Relaxed structures: Ti6Cr2C3N5

In Ti6Cr2C3N5, one N atom in 10 (site 4 of 5) was replaced by O, F or P. All runs used one cell of 32 atoms, in which the atoms and the lattice relaxed.

Ti6Cr2C3N5 (P1), spin-polarized, relaxed in PBEsol:
32
Lattice="-0.0006 -5.95 -0.0003 6.4646 -1.4869 -0.0036 0.3362 1.4879 7.7002" pbc="T T T"
N 2.064 -5.95 0.482
N 2.064 -2.975 0.482
Cr 4.05 -5.949 1.068
Cr 4.05 -2.974 1.068
N 6.096 -5.949 1.433
N 6.096 -2.974 1.433
Ti 1.744 -4.463 1.893
Ti 1.744 -1.488 1.893
C 3.74 -4.462 2.376
C 3.741 -1.487 2.376
Ti 5.767 -4.462 2.879
Ti 5.768 -1.487 2.879
N 1.369 -2.975 3.344
N 1.37 0 3.345
Ti 3.42 -5.95 3.865
Ti 3.421 -2.975 3.865
C 5.446 -5.949 4.365
C 5.447 -2.974 4.366
Ti 1 -4.462 4.827
Ti 1 -1.487 4.827
N 3.091 -4.462 5.313
N 3.091 -1.487 5.313
Cr 5.152 -4.462 5.665
Cr 5.152 -1.487 5.665
C 0.657 -2.974 6.257
C 0.658 0.001 6.257
Ti 2.784 -2.974 6.765
Ti 2.784 0.001 6.765
N 4.747 -2.975 7.224
N 4.748 0 7.224
Ti 6.673 -2.974 7.662
Ti 6.673 0.001 7.662

O substituting for N (site 4 of 5) in Ti6Cr2C3N5 (P1), 1 in 10, spin-polarized, relaxed in PBEsol:
32
Lattice="0 -5.9587 0.0004 6.4687 -1.4897 0.0045 0.3457 1.4892 7.7016" pbc="T T T"
O 2.075 -5.96 0.491
N 2.057 -2.978 0.477
Cr 4.144 -5.958 1.088
Cr 4.035 -2.979 1.072
N 6.114 -5.964 1.444
N 6.109 -2.973 1.439
Ti 1.729 -4.419 1.925
Ti 1.741 -1.54 1.929
C 3.739 -4.472 2.379
C 3.747 -1.486 2.378
Ti 5.762 -4.468 2.887
Ti 5.781 -1.492 2.891
N 1.38 -2.98 3.341
N 1.376 -0.001 3.336
Ti 3.443 -2.979 3.883
Ti 3.424 -0.002 3.861
C 5.455 -5.959 4.377
C 5.455 -2.98 4.374
Ti 1.012 -4.468 4.837
Ti 0.994 -1.492 4.821
N 3.095 -4.47 5.323
N 3.098 -1.488 5.318
Cr 5.155 -4.465 5.673
Cr 5.172 -1.495 5.68
C 0.67 -2.986 6.267
C 0.669 0.005 6.261
Ti 2.803 -2.928 6.734
Ti 2.789 -0.05 6.732
N 4.752 -2.986 7.24
N 4.744 0.006 7.231
Ti 6.701 -2.978 7.666
Ti 6.626 -0.003 7.657

O substituting for N (site 4 of 5) in Ti6Cr2C3N5 (P1), 1 in 10, spin-polarized, relaxed in r2SCAN:
32
Lattice="-0.001 -6.02 0.0008 6.5299 -1.5039 0.0008 0.3446 1.504 7.7747" pbc="T T T"
O 2.091 -6.02 0.502
N 2.074 -3.009 0.49
Cr 4.098 -3.011 1.045
Cr 4.158 -6.019 1.054
N 6.174 -6.025 1.449
N 6.178 -3.002 1.447
Ti 1.76 -4.453 1.96
Ti 1.763 -1.57 1.963
C 3.77 -4.517 2.416
C 3.775 -1.502 2.412
Ti 5.803 -4.515 2.904
Ti 5.831 -1.506 2.899
N 1.39 -3.01 3.375
N 1.389 -0.001 3.363
Ti 3.48 -3.007 3.939
Ti 3.457 -0.004 3.912
C 5.503 -6.019 4.391
C 5.503 -3.009 4.392
Ti 1.007 -4.513 4.884
Ti 0.983 -1.508 4.864
N 3.107 -4.516 5.378
N 3.114 -1.504 5.364
Cr 5.179 -4.508 5.761
Cr 5.202 -1.505 5.757
C 0.686 -3.016 6.33
C 0.685 0.004 6.322
Ti 2.812 -2.944 6.795
Ti 2.801 -0.065 6.791
N 4.796 -3.017 7.302
N 4.798 0.001 7.296
Ti 6.775 -3.009 7.727
Ti 6.71 -0.002 7.713

F substituting for N (site 4 of 5) in Ti6Cr2C3N5 (P1), 1 in 10, spin-polarized, relaxed in PBEsol:
32
Lattice="0.0018 -5.9895 -0.0039 6.4936 -1.4994 0.0099 0.3542 1.5024 7.7177" pbc="T T T"
F 2.01 -5.995 0.476
N 2.067 -2.991 0.471
Cr 4.309 -5.975 1.117
Cr 4.035 -2.991 1.08
N 6.142 -2.985 1.448
N 6.184 -5.999 1.463
Ti 1.69 -4.374 1.989
Ti 1.716 -1.618 1.992
C 3.754 -4.505 2.359
C 3.764 -1.476 2.358
Ti 5.783 -4.495 2.906
Ti 5.821 -1.501 2.909
N 1.385 -0.003 3.331
N 1.387 -2.991 3.381
Ti 3.439 -5.99 3.83
Ti 3.482 -2.995 3.891
C 5.478 -5.99 4.393
C 5.479 -2.992 4.392
Ti 0.988 -1.498 4.824
Ti 1.028 -4.487 4.862
N 3.11 -4.49 5.341
N 3.121 -1.492 5.296
Cr 5.167 -4.485 5.684
Cr 5.204 -1.502 5.704
C 0.682 -3.003 6.288
C 0.677 0.01 6.279
Ti 2.851 -2.875 6.691
Ti 2.819 -0.11 6.676
N 4.767 -3.013 7.273
N 4.742 0.028 7.253
Ti 6.758 -2.993 7.685
Ti 6.604 -0.005 7.666

P substituting for N (site 4 of 5) in Ti6Cr2C3N5 (P1), 1 in 10, spin-polarized, relaxed in PBEsol:
32
Lattice="-0.0017 -6.035 -0.0026 6.5271 -1.5069 -0.003 0.3412 1.5122 7.8113" pbc="T T T"
P 2.113 -6.033 0.461
N 2.101 -3.018 0.487
Cr 4.088 -3.017 1.108
Cr 4.223 -6.027 1.205
N 6.182 -6.023 1.477
N 6.137 -3.023 1.468
Ti 1.692 -4.431 2.029
Ti 1.711 -1.603 2.027
C 3.774 -4.517 2.414
C 3.782 -1.512 2.415
Ti 5.807 -4.523 2.932
Ti 5.826 -1.503 2.938
N 1.371 0 3.423
N 1.365 -3.014 3.458
Ti 3.455 -6.026 3.908
Ti 3.478 -3.021 3.907
C 5.498 -6.029 4.427
C 5.497 -3.015 4.428
Ti 0.997 -4.525 4.913
Ti 0.979 -1.503 4.897
N 3.128 -4.522 5.35
N 3.122 -1.507 5.297
Cr 5.192 -4.521 5.728
Cr 5.215 -1.501 5.738
C 0.649 -0.001 6.349
C 0.648 -3.013 6.351
Ti 2.894 -2.906 6.734
Ti 2.854 -0.111 6.731
N 4.817 -2.992 7.304
N 4.765 -0.02 7.285
Ti 6.734 -3.014 7.757
Ti 6.64 -0.001 7.758

P substituting for N (site 4 of 5) in Ti6Cr2C3N5 (P1), 1 in 10, spin-polarized, relaxed in r2SCAN:
32
Lattice="-0.0001 -6.0931 -0.0027 6.6025 -1.5232 -0.0059 0.3413 1.5268 7.8777" pbc="T T T"
P 2.116 -6.093 0.479
N 2.112 -3.046 0.495
Cr 4.278 -6.083 1.131
Cr 4.143 -3.048 1.069
N 6.266 -6.079 1.485
N 6.214 -3.056 1.475
Ti 1.735 -4.47 2.058
Ti 1.756 -1.622 2.061
C 3.82 -4.56 2.452
C 3.826 -1.529 2.452
Ti 5.861 -4.567 2.939
Ti 5.883 -1.52 2.936
N 1.38 -3.042 3.484
N 1.388 -0.001 3.454
Ti 3.501 -6.086 3.956
Ti 3.531 -3.051 3.964
C 5.561 -6.09 4.434
C 5.561 -3.045 4.438
Ti 0.972 -1.519 4.935
Ti 0.992 -4.568 4.951
N 3.152 -4.568 5.396
N 3.151 -1.521 5.359
Cr 5.228 -4.568 5.814
Cr 5.258 -1.522 5.813
C 0.665 -3.04 6.404
C 0.666 -0.002 6.401
Ti 2.898 -2.937 6.808
Ti 2.865 -0.108 6.804
N 4.873 -3.023 7.368
N 4.825 -0.019 7.352
Ti 6.829 -3.044 7.81
Ti 6.736 -0.002 7.798
